Relaxed structures: NaNbO3

Biaxial strain was applied to NaNbO3 in the (001) plane. Positive strain is tensile. The atoms and the rest of the lattice relaxed, so that the only stress is the imposed one.

NaNbO3 (Cmcm), unstable to distortion according to a learned potential, relaxed in PBEsol (VASP):
{"group": "Cmcm", "cell": {"a": 7.721, "b": 7.806, "c": 7.812}, "sites": [["Na", "4c", 0, 0.0039, 0.75], ["Na", "4c", 0, 0.4892, 0.25], ["Nb", "8d", 0.25, 0.25, 0], ["O", "8e", 0.208, 0, 0], ["O", "8f", 0, 0.2902, 0.5391], ["O", "8g", 0.21, 0.2562, 0.25]]}

NaNbO3 (Cmcm), -1.5% biaxial strain in the (001) plane, relaxed in PBEsol (VASP):
{"group": "Cmcm", "cell": {"a": 7.605, "b": 7.689, "c": 7.868}, "sites": [["Na", "4c", 0, 0.0034, 0.75], ["Na", "4c", 0, 0.4868, 0.25], ["Nb", "8d", 0.25, 0.25, 0], ["O", "8e", 0.1953, 0, 0], ["O", "8f", 0, 0.3033, 0.5343], ["O", "8g", 0.2152, 0.2569, 0.25]]}

NaNbO3 (Cmcm), -3% biaxial strain in the (001) plane, relaxed in PBEsol (VASP):
{"group": "Cmcm", "cell": {"a": 7.489, "b": 7.572, "c": 7.929}, "sites": [["Na", "4c", 0, 0.0036, 0.25], ["Na", "4c", 0, 0.4863, 0.75], ["Nb", "8d", 0.25, 0.25, 0], ["O", "8e", 0.1854, 0, 0], ["O", "8f", 0, 0.3139, 0.0292], ["O", "8g", 0.2207, 0.2568, 0.75]]}

NaNbO3 (Cmcm), -4.5% biaxial strain in the (001) plane, relaxed in PBEsol (VASP):
{"group": "Cmcm", "cell": {"a": 7.373, "b": 7.455, "c": 7.988}, "sites": [["Na", "4c", 0, 0.004, 0.25], ["Na", "4c", 0, 0.4869, 0.75], ["Nb", "8d", 0.25, 0.25, 0], ["O", "8e", 0.1776, 0, 0], ["O", "8f", 0, 0.3225, 0.0253], ["O", "8g", 0.2253, 0.2564, 0.75]]}

NaNbO3 (Cmcm), -4.5% biaxial strain in the (001) plane, other dimensions held, relaxed in PBEsol (VASP):
{"group": "Cmcm", "cell": {"a": 7.373, "b": 7.455, "c": 7.812}, "sites": [["Na", "4c", 0, 0.0061, 0.25], ["Na", "4c", 0, 0.4832, 0.75], ["Nb", "8d", 0.25, 0.25, 0], ["O", "8e", 0.1791, 0, 0], ["O", "8f", 0, 0.3191, 0.0367], ["O", "8g", 0.2134, 0.2583, 0.75]]}
